Relaxed structures: ZnP2

In ZnP2, one Zn atom in 16 (site 2 of 2) was replaced by Ag, Au or Hg. All runs used one cell of 48 atoms, in which the atoms and the lattice relaxed.

ZnP2 (P21/c), relaxed in r2SCAN:
{"group": "P2_1/c", "cell": {"a": 8.81, "b": 7.264, "c": 7.535, "beta": 102.35}, "sites": [["P", "4e", 0.0766, 0.744, 0.8951], ["P", "4e", 0.235, 0.5192, 0.4401], ["P", "4e", 0.242, 0.5157, 0.9283], ["P", "4e", 0.3755, 0.5731, 0.7165], ["Zn", "4e", 0.082, 0.2471, 0.3944], ["Zn", "4e", 0.3923, 0.5961, 0.2244]]}

ZnP2 (P21/c), relaxed in PBEsol:
{"group": "P2_1/c", "cell": {"a": 8.758, "b": 7.224, "c": 7.495, "beta": 102.36}, "sites": [["P", "4e", 0.0755, 0.7437, 0.895], ["P", "4e", 0.2352, 0.5187, 0.4391], ["P", "4e", 0.2424, 0.5151, 0.9293], ["P", "4e", 0.3763, 0.5745, 0.7166], ["Zn", "4e", 0.0824, 0.2472, 0.3943], ["Zn", "4e", 0.3923, 0.5958, 0.2245]]}

ZnP2 (P21/c), relaxed in r2SCAN+D3(BJ)+SOC:
{"group": "P2_1/c", "cell": {"a": 8.764, "b": 7.218, "c": 7.489, "beta": 102.33}, "sites": [["P", "4e", 0.0763, 0.7436, 0.8951], ["P", "4e", 0.2352, 0.5188, 0.4396], ["P", "4e", 0.2424, 0.5149, 0.9288], ["P", "4e", 0.376, 0.5729, 0.7165], ["Zn", "4e", 0.0824, 0.2473, 0.3943], ["Zn", "4e", 0.3925, 0.5962, 0.2245]]}

ZnP2 (P21/c), relaxed in HSE06:
{"group": "P2_1/c", "cell": {"a": 8.865, "b": 7.309, "c": 7.574, "beta": 102.34}, "sites": [["P", "4e", 0.0787, 0.7442, 0.8954], ["P", "4e", 0.235, 0.5203, 0.4417], ["P", "4e", 0.242, 0.5172, 0.9267], ["P", "4e", 0.3736, 0.5732, 0.7161], ["Zn", "4e", 0.0812, 0.2465, 0.3943], ["Zn", "4e", 0.3929, 0.5959, 0.2247]]}

ZnP2 (P21/c), relaxed in revPBE0:
{"group": "P2_1/c", "cell": {"a": 8.905, "b": 7.346, "c": 7.61, "beta": 102.34}, "sites": [["P", "4e", 0.0792, 0.7445, 0.8954], ["P", "4e", 0.235, 0.5205, 0.4422], ["P", "4e", 0.2418, 0.5178, 0.9262], ["P", "4e", 0.3731, 0.5731, 0.716], ["Zn", "4e", 0.0809, 0.2463, 0.3943], ["Zn", "4e", 0.3929, 0.596, 0.2246]]}

Ag substituting for Zn (site 2 of 2) in ZnP2 (P21/c), 1 in 16, relaxed in r2SCAN:
48
Lattice="7.2865 -0.0297 7.338 -1.6242 7.2782 7.3013 -1.5759 -7.2797 7.3134" pbc="T T T"
P 0.077 -1.785 2.887
Zn 0.085 1.8 2.894
P 1.46 -0.112 3.143
Zn 2.332 -0.723 5.317
P 4.287 0.506 5.742
P -0.721 -1.841 6.52
Zn -0.695 1.833 6.521
Zn -0.671 -5.448 6.556
P -0.744 5.431 6.553
P 0.637 -3.525 6.757
P 0.633 3.754 6.806
P 0.586 -0.111 6.868
P 5.078 0.11 7.776
P 1.379 -0.478 8.898
Ag 1.597 -2.947 8.98
Zn 1.525 4.343 8.959
Zn 3.318 0.72 9.33
P 3.562 -4.232 9.411
P 3.491 3.117 9.39
P -1.536 -1.781 10.213
Zn -1.509 1.791 10.197
P -0.149 -0.097 10.442
P -0.233 3.769 10.506
P -0.25 -3.514 10.554
P 4.347 -3.831 11.428
P 4.285 3.481 11.428
P 4.204 0.09 11.488
Zn 5.568 -1.825 11.745
P 5.596 1.753 11.748
P 0.582 -3.129 12.556
Zn 0.733 -0.722 12.6
P 0.559 4.147 12.55
Zn 2.562 -4.357 12.978
P 2.687 0.498 13.048
Zn 2.528 2.915 13.009
P -0.998 -0.131 14.195
P 3.513 0.09 15.068
P 3.453 -3.778 15.155
P 3.449 3.465 15.173
P 4.833 -5.458 15.414
Zn 4.811 -1.869 15.405
P 4.845 1.802 15.396
Zn 4.747 5.413 15.402
P -0.194 -0.528 16.223
Zn 1.782 0.675 16.651
P 2.625 0.073 18.825
Zn 3.983 -1.828 19.08
P 4.032 1.726 19.082

Ag substituting for Zn (site 2 of 2) in ZnP2 (P21/c), 1 in 16, relaxed in PBEsol:
48
Lattice="7.2444 -0.0277 7.2922 -1.6125 7.2373 7.2552 -1.5672 -7.2387 7.2665" pbc="T T T"
P 0.068 -1.775 2.868
Zn 0.09 1.79 2.876
P 1.453 -0.106 3.134
Zn 2.32 -0.719 5.284
P 4.254 0.516 5.704
Zn -0.663 -5.418 6.515
P -0.724 -1.83 6.476
Zn -0.684 1.823 6.48
P -0.745 5.401 6.512
P 0.636 -3.509 6.732
P 0.59 -0.108 6.82
P 0.634 3.729 6.771
P 5.044 0.107 7.735
P 1.385 -0.502 8.845
Ag 1.579 -2.938 8.921
Zn 1.519 4.319 8.904
P 3.527 -4.211 9.348
Zn 3.298 0.717 9.27
P 3.465 3.092 9.329
P -1.534 -1.771 10.147
Zn -1.495 1.783 10.131
P -0.143 -0.093 10.383
P -0.226 3.743 10.435
P -0.238 -3.498 10.471
P 4.316 -3.802 11.362
P 4.179 0.087 11.406
P 4.259 3.468 11.364
Zn 5.531 -1.812 11.67
P 5.573 1.744 11.676
P 0.587 -3.101 12.475
Zn 0.73 -0.717 12.521
P 0.565 4.133 12.475
Zn 2.546 -4.329 12.896
Zn 2.515 2.901 12.924
P 2.665 0.507 12.963
P -0.986 -0.126 14.097
P 3.49 0.088 14.979
P 3.433 -3.749 15.05
P 3.428 3.454 15.068
P 4.813 -5.425 15.317
Zn 4.781 -1.854 15.307
P 4.826 1.796 15.299
Zn 4.717 5.387 15.304
P -0.184 -0.533 16.122
Zn 1.773 0.671 16.544
P 2.61 0.071 18.697
Zn 3.958 -1.816 18.96
P 4.019 1.72 18.962

Ag substituting for Zn (site 2 of 2) in ZnP2 (P21/c), 1 in 16, relaxed in r2SCAN+D3(BJ)+SOC:
48
Lattice="7.2518 -0.0298 7.2927 -1.6135 7.2316 7.253 -1.565 -7.2333 7.2653" pbc="T T T"
P 0.076 -1.772 2.869
Zn 0.088 1.789 2.875
P 1.457 -0.105 3.129
Zn 2.324 -0.721 5.284
P 4.262 0.502 5.705
Zn -0.662 -5.416 6.515
P -0.717 -1.831 6.476
Zn -0.687 1.821 6.477
P -0.739 5.395 6.511
P 0.638 -3.508 6.719
P 0.588 -0.107 6.819
P 0.635 3.725 6.767
P 5.051 0.105 7.731
P 1.379 -0.472 8.84
Ag 1.596 -2.923 8.923
Zn 1.523 4.317 8.903
Zn 3.303 0.718 9.269
P 3.473 3.1 9.33
P 3.543 -4.205 9.351
P -1.527 -1.768 10.146
Zn -1.496 1.782 10.13
P -0.143 -0.091 10.379
P -0.226 3.741 10.434
P -0.242 -3.495 10.479
P 4.327 -3.804 11.36
P 4.183 0.083 11.41
P 4.265 3.462 11.36
Zn 5.54 -1.814 11.67
P 5.573 1.739 11.673
P 0.588 -3.111 12.473
Zn 0.736 -0.72 12.519
P 0.565 4.118 12.469
Zn 2.551 -4.33 12.894
Zn 2.517 2.895 12.924
P 2.674 0.493 12.964
P -0.984 -0.127 14.098
P 3.498 0.084 14.974
P 3.439 -3.749 15.053
P 3.435 3.448 15.07
P 4.816 -5.423 15.315
Zn 4.79 -1.856 15.306
P 4.828 1.791 15.296
Zn 4.725 5.38 15.303
P -0.184 -0.523 16.118
Zn 1.777 0.669 16.542
P 2.616 0.066 18.7
Zn 3.967 -1.819 18.958
P 4.02 1.713 18.96

Ag substituting for Zn (site 2 of 2) in ZnP2 (P21/c), 1 in 16, relaxed in HSE06:
48
Lattice="7.3278 -0.0273 7.3774 -1.6347 7.3261 7.3444 -1.5891 -7.3261 7.3543" pbc="T T T"
P 0.099 -1.805 2.908
Zn 0.069 1.805 2.908
P 1.469 -0.126 3.148
Zn 2.352 -0.72 5.349
P 4.333 0.514 5.776
Zn -0.696 -5.474 6.593
P -0.704 -1.841 6.559
Zn -0.716 1.853 6.559
P -0.726 5.476 6.592
P 0.633 -3.531 6.777
P 0.634 3.794 6.829
P 0.591 -0.113 6.92
P 5.106 0.123 7.809
P 1.369 -0.492 8.945
Ag 1.605 -2.977 9.029
Zn 1.54 4.371 9.013
Zn 3.33 0.718 9.381
P 3.527 3.133 9.445
P 3.594 -4.256 9.462
P -1.527 -1.799 10.272
Zn -1.535 1.794 10.254
P -0.151 -0.113 10.488
P -0.259 -3.533 10.625
P -0.24 3.798 10.583
P 4.37 -3.863 11.48
P 4.31 3.495 11.48
P 4.225 0.109 11.566
Zn 5.594 -1.833 11.807
P 5.614 1.771 11.814
P 0.567 -3.143 12.623
P 0.549 4.183 12.621
Zn 0.741 -0.72 12.673
Zn 2.572 -4.379 13.049
P 2.72 0.508 13.125
Zn 2.541 2.94 13.084
P -1.007 -0.133 14.288
P 3.527 0.105 15.143
P 3.467 -3.815 15.253
P 3.47 3.476 15.272
P 4.841 -5.494 15.499
Zn 4.832 -1.879 15.487
P 4.856 1.811 15.482
Zn 4.773 5.449 15.485
P -0.218 -0.531 16.313
Zn 1.783 0.685 16.744
P 2.635 0.093 18.943
Zn 3.999 -1.835 19.183
P 4.038 1.747 19.186

Au substituting for Zn (site 2 of 2) in ZnP2 (P21/c), 1 in 16, relaxed in r2SCAN:
48
Lattice="7.2781 -0.0263 7.3285 -1.6201 7.2749 7.2929 -1.5762 -7.2752 7.3028" pbc="T T T"
P 0.076 -1.783 2.885
Zn 0.096 1.808 2.886
P 1.46 -0.11 3.141
Zn 2.328 -0.721 5.314
P 4.281 0.51 5.733
P -0.726 -1.841 6.512
Zn -0.695 1.835 6.519
P -0.742 5.429 6.544
Zn -0.669 -5.436 6.551
P 0.639 -3.513 6.79
P 0.637 3.754 6.787
P 0.583 -0.116 6.864
P 5.073 0.112 7.765
P 1.382 -0.52 8.889
Zn 1.522 4.34 8.948
Au 1.622 -2.943 8.973
Zn 3.312 0.705 9.317
P 3.533 -4.227 9.391
P 3.481 3.107 9.377
P -1.537 -1.78 10.198
Zn -1.502 1.793 10.183
P -0.148 -0.101 10.426
P -0.225 -3.501 10.503
P -0.233 3.769 10.507
P 4.332 -3.819 11.411
P 4.278 3.481 11.412
P 4.205 0.094 11.474
Zn 5.56 -1.822 11.727
P 5.596 1.759 11.733
P 0.588 -3.124 12.525
Zn 0.735 -0.721 12.58
P 0.561 4.15 12.552
Zn 2.557 -4.351 12.96
P 2.684 0.504 13.029
Zn 2.526 2.917 12.991
P -0.996 -0.128 14.173
P 3.505 0.096 15.048
P 3.442 -3.773 15.136
P 3.438 3.474 15.149
P 4.824 -5.451 15.392
Zn 4.796 -1.862 15.385
P 4.833 1.812 15.38
Zn 4.743 5.414 15.383
P -0.195 -0.528 16.201
Zn 1.776 0.676 16.629
P 2.625 0.08 18.8
Zn 3.975 -1.825 19.054
P 4.028 1.74 19.054

Au substituting for Zn (site 2 of 2) in ZnP2 (P21/c), 1 in 16, relaxed in PBEsol:
48
Lattice="7.2378 -0.0263 7.2849 -1.6103 7.2351 7.2486 -1.5665 -7.2355 7.2586" pbc="T T T"
P 0.068 -1.773 2.866
Zn 0.097 1.797 2.869
P 1.453 -0.104 3.132
Zn 2.317 -0.716 5.283
P 4.251 0.516 5.697
Zn -0.662 -5.41 6.511
P -0.728 -1.829 6.47
Zn -0.685 1.824 6.479
P -0.744 5.399 6.504
P 0.636 -3.5 6.758
P 0.588 -0.111 6.818
P 0.637 3.729 6.755
P 5.041 0.107 7.727
P 1.389 -0.535 8.839
Au 1.593 -2.941 8.915
Zn 1.516 4.317 8.896
P 3.506 -4.209 9.333
Zn 3.294 0.703 9.261
P 3.457 3.082 9.319
P -1.535 -1.769 10.137
Zn -1.488 1.784 10.12
P -0.22 -3.488 10.432
P -0.142 -0.096 10.371
P -0.226 3.744 10.437
P 4.305 -3.793 11.35
P 4.18 0.089 11.396
P 4.252 3.466 11.353
Zn 5.526 -1.81 11.656
P 5.574 1.748 11.664
P 0.593 -3.096 12.451
Zn 0.731 -0.716 12.506
P 0.565 4.137 12.479
Zn 2.542 -4.328 12.883
P 2.663 0.51 12.949
Zn 2.511 2.901 12.91
P -0.985 -0.123 14.08
P 3.424 -3.747 15.035
P 3.484 0.092 14.965
P 3.418 3.461 15.048
P 4.807 -5.42 15.301
Zn 4.77 -1.85 15.293
P 4.816 1.804 15.287
Zn 4.714 5.387 15.289
P -0.185 -0.533 16.105
Zn 1.768 0.67 16.527
P 2.611 0.075 18.678
Zn 3.952 -1.816 18.941
P 4.016 1.731 18.939

Au substituting for Zn (site 2 of 2) in ZnP2 (P21/c), 1 in 16, relaxed in r2SCAN+D3(BJ)+SOC:
48
Lattice="7.2414 -0.0271 7.2826 -1.61 7.2286 7.2443 -1.5646 -7.2288 7.2545" pbc="T T T"
P 0.075 -1.77 2.866
Zn 0.1 1.798 2.867
P 1.455 -0.103 3.126
Zn 2.32 -0.718 5.281
P 4.256 0.503 5.697
Zn -0.659 -5.402 6.508
P -0.722 -1.829 6.468
Zn -0.686 1.823 6.476
P -0.738 5.393 6.501
P 0.638 3.725 6.746
P 0.64 -3.494 6.754
P 0.585 -0.112 6.815
P 5.045 0.106 7.72
P 1.383 -0.522 8.832
Au 1.611 -2.928 8.913
Zn 1.519 4.314 8.891
P 3.511 -4.199 9.33
Zn 3.295 0.701 9.256
P 3.461 3.088 9.317
P -1.528 -1.767 10.131
Zn -1.487 1.784 10.115
P -0.215 -3.481 10.427
P -0.141 -0.095 10.362
P -0.226 3.743 10.436
P 4.309 -3.792 11.341
P 4.256 3.461 11.343
P 4.184 0.087 11.395
Zn 5.531 -1.812 11.651
P 5.573 1.745 11.657
P 0.594 -3.104 12.443
Zn 0.737 -0.718 12.499
P 0.565 4.122 12.472
Zn 2.545 -4.327 12.876
P 2.67 0.498 12.944
Zn 2.513 2.896 12.905
P -0.983 -0.123 14.075
P 3.426 -3.745 15.032
P 3.488 0.091 14.954
P 3.421 3.457 15.045
P 4.806 -5.416 15.293
Zn 4.773 -1.849 15.286
P 4.813 1.802 15.28
Zn 4.719 5.381 15.283
P -0.185 -0.523 16.094
Zn 1.77 0.67 16.519
P 2.615 0.073 18.673
Zn 3.957 -1.816 18.931
P 4.014 1.728 18.929

Au substituting for Zn (site 2 of 2) in ZnP2 (P21/c), 1 in 16, relaxed in HSE06:
48
Lattice="7.3177 -0.0218 7.366 -1.6293 7.3217 7.3353 -1.5911 -7.3198 7.3418" pbc="T T T"
P 0.097 -1.802 2.906
Zn 0.081 1.813 2.898
P 1.468 -0.124 3.145
Zn 2.348 -0.718 5.346
P 4.325 0.519 5.767
Zn -0.693 -5.46 6.586
P -0.71 -1.843 6.552
Zn -0.715 1.854 6.557
P -0.724 5.471 6.581
P 0.637 -3.518 6.816
P 0.639 3.792 6.807
P 0.587 -0.119 6.915
P 5.1 0.127 7.796
P 1.372 -0.533 8.934
Au 1.626 -2.971 9.023
Zn 1.536 4.367 9.001
P 3.562 -4.244 9.439
Zn 3.324 0.703 9.367
P 3.516 3.124 9.431
Zn -1.526 1.796 10.239
P -1.529 -1.796 10.254
P -0.149 -0.117 10.468
P -0.236 -3.517 10.566
P -0.239 3.799 10.585
P 4.35 -3.847 11.459
P 4.303 3.496 11.462
P 4.224 0.114 11.55
Zn 5.587 -1.828 11.787
P 5.613 1.778 11.796
P 0.572 -3.137 12.586
P 0.55 4.186 12.626
Zn 0.742 -0.719 12.65
Zn 2.564 -4.372 13.028
P 2.715 0.516 13.103
Zn 2.538 2.944 13.063
P -1.007 -0.131 14.262
P 3.517 0.115 15.121
P 3.452 -3.806 15.229
P 3.455 3.489 15.245
P 4.829 -5.482 15.472
Zn 4.815 -1.869 15.464
P 4.841 1.825 15.464
Zn 4.77 5.451 15.464
P -0.221 -0.53 16.287
Zn 1.774 0.689 16.719
P 2.632 0.104 18.914
Zn 3.99 -1.828 19.153
P 4.031 1.764 19.153

Hg substituting for Zn (site 2 of 2) in ZnP2 (P21/c), 1 in 16, relaxed in r2SCAN:
48
Lattice="7.2315 -0.027 7.389 -1.6393 7.2764 7.3821 -1.595 -7.2769 7.3923" pbc="T T T"
P 0.046 -1.772 2.914
Zn 0.054 1.782 2.913
P 1.448 -0.112 3.161
Zn 2.296 -0.711 5.345
P 4.252 0.512 5.791
Zn -0.715 -5.461 6.617
P -0.766 -1.85 6.59
Zn -0.73 1.843 6.582
P -0.779 5.416 6.62
P 0.616 -3.531 6.771
P 0.549 -0.121 6.919
P 0.62 3.753 6.878
P 5.038 0.117 7.83
P 1.314 -0.412 8.977
Zn 1.477 4.329 9.044
Hg 1.603 -2.916 9.076
Zn 3.314 0.715 9.423
P 3.58 -4.283 9.51
P 3.447 3.11 9.478
P -1.592 -1.764 10.32
Zn -1.555 1.803 10.301
P -0.195 -0.095 10.564
P -0.265 3.779 10.61
P -0.314 -3.506 10.707
P 4.293 -3.821 11.548
P 4.233 3.479 11.523
P 4.143 0.093 11.602
Zn 5.531 -1.807 11.851
P 5.548 1.75 11.85
P 0.526 4.157 12.645
P 0.534 -3.115 12.706
Zn 0.674 -0.708 12.743
Zn 2.511 -4.352 13.116
Zn 2.488 2.918 13.119
P 2.637 0.505 13.177
P -1.05 -0.14 14.345
P 3.451 0.094 15.203
P 3.376 -3.775 15.305
P 3.391 3.475 15.302
P 4.786 1.811 15.538
P 4.775 -5.442 15.555
Zn 4.746 -1.876 15.554
Zn 4.705 5.42 15.552
P -0.262 -0.542 16.38
Zn 1.731 0.614 16.817
P 2.543 0.072 19.018
Zn 3.914 -1.823 19.273
P 3.96 1.724 19.261
